Relaxed structures: Na3Li3Sb2

Films of Na3Li3Sb2 with (11-20) faces were cut to different thicknesses. Each has the bulk's composition, and bare surfaces. The in-plane lattice was held at the bulk's, and all atoms relaxed.

The (11-20) surface of Na3Li3Sb2 (P3m1), 5.1 Å film, relaxed in PBE (Quantum ESPRESSO):
16
Lattice="8.9635 0 0 0 8.7814 0 0 0 15.5319" pbc="T T F"
Na 3.505 7.179 5.989
Na 7.696 0.747 6.223
Na 7.919 4.478 6.162
Li 2.969 2.296 6.699
Sb 6.443 6.975 7.151
Sb 1.979 4.702 7.289
Li 0.429 6.988 7.296
Li 4.915 4.688 7.432
Li 4.915 0.297 8.1
Sb 1.979 0.311 8.243
Li 0.429 2.598 8.236
Sb 6.443 2.584 8.38
Li 2.969 6.687 8.833
Na 7.696 5.138 9.309
Na 7.919 0.087 9.37
Na 3.505 2.789 9.543

The (11-20) surface of Na3Li3Sb2 (P3m1), 7.6 Å film, relaxed in PBE (Quantum ESPRESSO):
24
Lattice="8.9635 0 0 0 8.7814 0 0 0 18.0638" pbc="T T F"
Na 3.999 6.745 5.454
Na 8.272 4.504 5.996
Sb 6.812 7.23 6.487
Na 5.773 1.28 6.69
Sb 2.324 4.469 6.67
Li 1.749 1.791 6.999
Li 0.828 7.071 6.966
Li 5.318 4.895 7.363
Na 8.125 0.294 9.032
Na 3.75 2.81 9.032
Sb 6.852 3.086 9.032
Li 0.772 3.668 9.032
Li 2.614 5.919 9.032
Na 7.79 5.937 9.032
Li 5.2 7.765 9.032
Sb 2.31 8.711 9.032
Li 5.318 4.895 10.7
Li 1.749 1.791 11.065
Li 0.828 7.071 11.098
Na 5.773 1.28 11.373
Sb 2.324 4.469 11.394
Sb 6.812 7.23 11.577
Na 8.272 4.504 12.068
Na 3.999 6.745 12.61

The (11-20) surface of Na3Li3Sb2 (P3m1), 10.1 Å film, relaxed in PBE (Quantum ESPRESSO):
32
Lattice="8.9635 0 0 0 8.7814 0 0 0 20.5957" pbc="T T F"
Na 7.789 1.013 6.15
Na 8.176 4.514 6.228
Na 3.648 7.191 6.234
Sb 6.673 7.109 6.618
Li 2.734 1.981 6.722
Li 5.078 4.542 6.823
Sb 2.2 4.568 6.871
Li 0.567 6.993 7.055
Li 5.214 0.327 8.088
Sb 6.723 2.745 8.497
Li 0.644 2.764 8.509
Sb 2.227 0.126 8.674
Na 6.211 5.807 9.305
Li 2.001 5.9 9.297
Na 8.092 8.566 9.321
Na 3.732 3.179 9.388
Na 3.732 7.569 11.208
Na 6.211 1.416 11.29
Li 2.001 1.509 11.298
Na 8.092 4.176 11.274
Sb 2.227 4.516 11.921
Sb 6.723 7.136 12.098
Li 0.644 7.155 12.086
Li 5.214 4.718 12.508
Li 0.567 2.602 13.54
Sb 2.2 0.177 13.724
Li 5.078 0.151 13.773
Li 2.734 6.372 13.873
Sb 6.673 2.718 13.978
Na 8.176 0.123 14.368
Na 3.648 2.8 14.362
Na 7.789 5.404 14.445

The (11-20) surface of Na3Li3Sb2 (P3m1), 12.7 Å film, relaxed in PBE (Quantum ESPRESSO):
40
Lattice="8.9635 0 0 0 8.7814 0 0 0 23.1276" pbc="T T F"
Na 3.799 7.061 6.02
Na 8.254 4.449 6.102
Na 5.957 1.322 6.499
Sb 6.811 7.216 6.54
Sb 2.312 4.446 6.796
Li 1.885 1.767 6.953
Li 0.722 7.022 7.011
Li 5.266 4.864 7.366
Sb 6.845 3.03 8.894
Li 5.279 7.944 8.917
Na 8.17 0.279 9.019
Li 0.789 3.432 9.025
Sb 2.323 8.681 8.965
Li 2.47 5.861 9.138
Na 7.7 5.899 9.101
Na 3.78 2.782 9.191
Li 1.883 1.479 11.564
Na 6.059 1.475 11.564
Na 8.129 4.003 11.564
Sb 2.215 4.42 11.564
Li 5.227 4.813 11.564
Li 0.674 7.155 11.564
Sb 6.708 7.308 11.564
Na 3.655 7.501 11.564
Na 3.78 2.782 13.936
Li 2.47 5.861 13.99
Na 7.7 5.899 14.027
Na 8.17 0.279 14.108
Li 0.789 3.432 14.102
Sb 6.845 3.03 14.234
Li 5.279 7.944 14.211
Sb 2.323 8.681 14.162
Li 5.266 4.864 15.762
Li 0.722 7.022 16.116
Li 1.885 1.767 16.175
Sb 2.312 4.446 16.332
Na 5.957 1.322 16.629
Sb 6.811 7.216 16.588
Na 8.254 4.449 17.026
Na 3.799 7.061 17.108
